Relaxed structures from a DFT study of C on O's site in Y3Al5O12 (Ia-3d)

They can include metastable forms and reference structures, such as a clean host or a free molecule. Learned potentials proposed many of the starting structures, and made any amorphous part.

A periodic cell (Al20CO47Y12, charge -1, net moment 1 μB), relaxed in DD-RSH-CAM:
80
Lattice="6.0052 6.0052 -6.0052 6.0052 6.0052 6.0052 6.0052 -6.0052 -6.0052" pbc="T T T"
O 11.655 0.596 -10.219
Al 10.51 -0.002 -9.021
Al 9.026 2.997 -9.008
O 13.236 2.432 -8.663
O 9.366 1.205 -8.451
Al 12.022 3.025 -7.531
O 8.442 3.35 -7.208
O 7.787 -0.361 -6.621
O 11.348 1.823 -6.479
O 6.599 -4.222 -6.38
O 12.623 4.213 -6.376
Al 8.983 -1.512 -6.035
Al 11.981 0.007 -6.046
Y 9.035 1.489 -6.005
Al 9.018 4.493 -5.999
Y 15.018 4.498 -6.007
Al 6.012 5.991 -5.989
Al 12.023 5.998 -6.003
O 6.592 1.791 -5.648
O 10.184 -0.389 -5.472
O 7.818 5.639 -5.402
O 13.812 6.37 -5.42
O 8.415 -2.645 -4.815
O 14.464 2.638 -4.798
O 9.593 3.362 -4.788
Y 6.018 -3.003 -4.521
Al 6.008 2.991 -4.502
Y 11.967 2.988 -4.507
O 6.395 -0.581 -4.223
C 12.402 0.681 -4.229
O 11.65 5.453 -4.209
O 8.663 1.211 -3.599
O 15.378 4.792 -3.594
O 9.377 7.226 -3.595
O 4.805 2.397 -3.37
O 7.218 3.584 -3.367
O 13.224 8.425 -3.37
Y 4.531 -0.015 -3.007
Al 7.537 -0.002 -3.01
Y 10.585 0.045 -3.014
Al 9.008 3.01 -2.993
Y 7.514 6.02 -2.999
Al 10.507 6.016 -3
Y 13.512 5.995 -3.005
O 4.824 -2.401 -2.675
O 10.749 2.482 -2.589
O 13.227 3.595 -2.643
O 8.668 -1.209 -2.419
O 9.36 4.814 -2.416
O 2.717 1.183 -2.337
O 6.39 0.577 -1.797
O 5.643 5.402 -1.82
O 11.645 6.595 -1.792
Y 6.011 2.984 -1.513
Al 12.017 3 -1.51
Y 12.018 9.016 -1.501
O 8.409 2.636 -1.209
O 3.592 3.36 -1.222
O 9.608 8.648 -1.212
O 7.818 6.377 -0.671
O 4.233 -0.389 -0.579
O 10.229 0.36 -0.578
O 11.44 4.212 -0.359
Y 3.029 1.493 -0.004
Al 9.017 1.501 -0.008
Y 8.973 4.509 0.018
Al 12.011 6.003 -0.008
Al 9.005 7.5 -0.01
O 6.619 4.158 0.299
O 5.415 1.786 0.355
O 11.412 10.208 0.39
O 10.211 6.356 0.586
O 9.603 2.639 1.197
Al 6.017 3.009 1.487
O 8.697 4.77 2.466
O 4.807 3.584 2.629
Al 3.017 3.017 2.993
Al 9.008 8.987 3.001
Al 7.547 5.974 3.1
O 6.397 5.34 4.299

A periodic cell (Al20CO47Y12, charge -2), relaxed in DD-RSH-CAM:
80
Lattice="6.0052 6.0052 -6.0052 6.0052 6.0052 6.0052 6.0052 -6.0052 -6.0052" pbc="T T T"
O 11.654 0.602 -10.212
Al 10.511 0.008 -9.005
O 13.219 2.432 -8.668
O 9.354 1.214 -8.459
Al 12.011 3.033 -7.531
O 8.439 3.346 -7.206
O 7.765 -0.36 -6.627
O 11.318 1.819 -6.516
O 6.597 -4.216 -6.374
O 12.623 4.207 -6.375
Al 8.958 -1.518 -6.047
Al 11.985 0.031 -6.002
Y 9.046 1.485 -5.996
Al 9.014 4.487 -5.995
Y 15.012 4.506 -6.023
Al 6.014 5.99 -5.99
Al 12.017 5.989 -5.994
O 6.576 1.794 -5.648
O 10.154 -0.404 -5.51
O 7.817 5.638 -5.393
O 13.809 6.376 -5.423
O 8.396 -2.65 -4.822
O 14.53 2.696 -4.797
O 9.581 3.353 -4.789
Y 6.01 -3.002 -4.52
Y 12.029 2.878 -4.5
Al 6.005 2.991 -4.498
O 6.385 -0.575 -4.223
C 12.36 0.685 -4.231
O 11.65 5.492 -4.208
O 8.645 1.213 -3.602
O 15.38 4.806 -3.57
O 9.364 7.228 -3.598
O 4.814 2.398 -3.358
O 7.216 3.586 -3.367
O 13.216 8.431 -3.368
Al 3.009 -2.999 -3
Al 9.008 -2.992 -3.005
Y 4.514 -0.014 -3
Al 7.531 -0.005 -3.007
Y 10.6 0.046 -3.015
Al 3.01 2.988 -3.001
Al 9.016 3.009 -3
Y 7.51 6.016 -2.99
Al 10.5 6.021 -3.003
Y 13.501 5.989 -3.008
O 4.817 -2.389 -2.678
O 10.744 2.49 -2.575
O 13.236 3.596 -2.625
O 8.625 -1.234 -2.412
O 9.361 4.81 -2.428
O 2.723 1.186 -2.331
O 6.382 0.572 -1.791
O 5.644 5.397 -1.814
O 11.631 6.598 -1.787
Y 6.012 2.992 -1.51
Al 12.011 3.005 -1.509
Y 12.017 9.03 -1.498
O 8.405 2.638 -1.208
O 3.586 3.354 -1.22
O 9.593 8.643 -1.209
O 7.841 6.372 -0.732
O 4.228 -0.392 -0.574
O 10.232 0.367 -0.553
O 11.432 4.216 -0.354
Y 3.02 1.487 -0.009
Al 9.016 1.507 -0.007
Y 8.955 4.518 0.022
Al 11.997 6.01 -0.007
Al 8.974 7.501 0.01
O 6.631 4.15 0.297
O 5.406 1.797 0.351
O 11.409 10.21 0.397
O 10.195 6.358 0.599
O 9.598 2.645 1.199
Al 6.008 3.019 1.49
O 8.69 4.771 2.467
O 4.792 3.563 2.635
Al 7.512 6.012 3.04
O 6.417 5.34 4.318
